Relaxed structures: NiGaPb2O6

In NiGaPb2O6, every Pb atom was replaced by Si, Ge or Sn. Each began in the structure of NiGaPb2O6, and the atoms and the lattice relaxed within its symmetry.

NiGaPb2O6 (R3), spin-polarized, unstable to distortion according to a learned potential, relaxed in PBEsol (VASP):
{"group": "R3", "cell": {"a": 5.429, "c": 13.897}, "sites": [["Ga", "3a", 0, 0, 0.286], ["Ni", "3a", 0, 0, 0.7868], ["O", "9b", 0.0145, 0.4121, 0.5512], ["O", "9b", 0.0184, 0.6224, 0.0494], ["Pb", "3a", 0, 0, 0.0053], ["Pb", "3a", 0, 0, 0.512]]}

NiGaSi2O6 (R3), spin-polarized, relaxed in PBEsol (VASP):
{"group": "R3", "cell": {"a": 4.843, "c": 12.641}, "sites": [["Ga", "3a", 0, 0, 0.7248], ["Ni", "3a", 0, 0, 0.2375], ["O", "9b", 0.002, 0.3829, 0.769], ["O", "9b", 0.0112, 0.6008, 0.2724], ["Si", "3a", 0, 0, 0.01], ["Si", "3a", 0, 0, 0.5117]]}

NiGaGe2O6 (R3), spin-polarized, unstable to distortion according to a learned potential, relaxed in PBEsol (VASP):
{"group": "R3", "cell": {"a": 5.033, "c": 13.565}, "sites": [["Ga", "3a", 0, 0, 0.2838], ["Ge", "3a", 0, 0, 0.4926], ["Ge", "3a", 0, 0, 0.9933], ["Ni", "3a", 0, 0, 0.7823], ["O", "9b", 0.0288, 0.3491, 0.5584], ["O", "9b", 0.0475, 0.6907, 0.0549]]}

NiGaSn2O6 (R3), spin-polarized, unstable to distortion according to a learned potential, relaxed in PBEsol (VASP):
{"group": "R3", "cell": {"a": 5.279, "c": 14.107}, "sites": [["Ga", "3a", 0, 0, 0.7142], ["Ni", "3a", 0, 0, 0.2175], ["O", "9b", 0.034, 0.3492, 0.7754], ["O", "9b", 0.0423, 0.6712, 0.2796], ["Sn", "3a", 0, 0, 0.0065], ["Sn", "3a", 0, 0, 0.5051]]}

NiGaGe2O6 (R3), held on the lattice of NiGaPb2O6, spin-polarized, relaxed in r2SCAN (VASP):
{"group": "R3", "cell": {"a": 5.431, "c": 14.054}, "sites": [["Ga", "3a", 0, 0, 0.6973], ["Ge", "3a", 0, 0, 0.011], ["Ge", "3a", 0, 0, 0.4806], ["Ni", "3a", 0, 0, 0.2193], ["O", "9b", 0.0009, 0.635, 0.2911], ["O", "9b", 0.0121, 0.3077, 0.109]]}

NiGaGe2O6 (R3), held on the lattice of NiGaPb2O6, spin-polarized, relaxed in PBEsol (VASP):
{"group": "R3", "cell": {"a": 5.429, "c": 13.897}, "sites": [["Ga", "3a", 0, 0, 0.2959], ["Ge", "3a", 0, 0, 0.5111], ["Ge", "3a", 0, 0, 0.9936], ["Ni", "3a", 0, 0, 0.7841], ["O", "9b", 0.0342, 0.352, 0.5561], ["O", "9b", 0.0432, 0.6998, 0.0463]]}
